Relaxed structures: HoPtSi

Films of HoPtSi with (100) faces were cut to different thicknesses. Each has the bulk's composition, and bare surfaces. The in-plane lattice was held at the bulk's, and all atoms relaxed.

HoPtSi (Pnma), spin-polarized, relaxed in PBEsol:
{"group": "Pnma", "cell": {"a": 6.931, "b": 4.27, "c": 7.319}, "sites": [["Ho", "4c", 0.0053, 0.25, 0.8013], ["Pt", "4c", 0.1979, 0.75, 0.5877], ["Si", "4c", 0.1839, 0.25, 0.4134]]}

The (100) surface of HoPtSi (Pnma), 3.5 Å film, spin-polarized, relaxed in PBEsol:
6
Lattice="4.2704 0 0 0 7.3189 0 0 0 15.744" pbc="T T F"
Ho 1.068 7.036 6.512
Pt 3.203 5.333 7.562
Si 3.203 2.879 7.696
Si 1.068 4.44 8.048
Pt 1.068 1.986 8.182
Ho 3.203 0.283 9.232
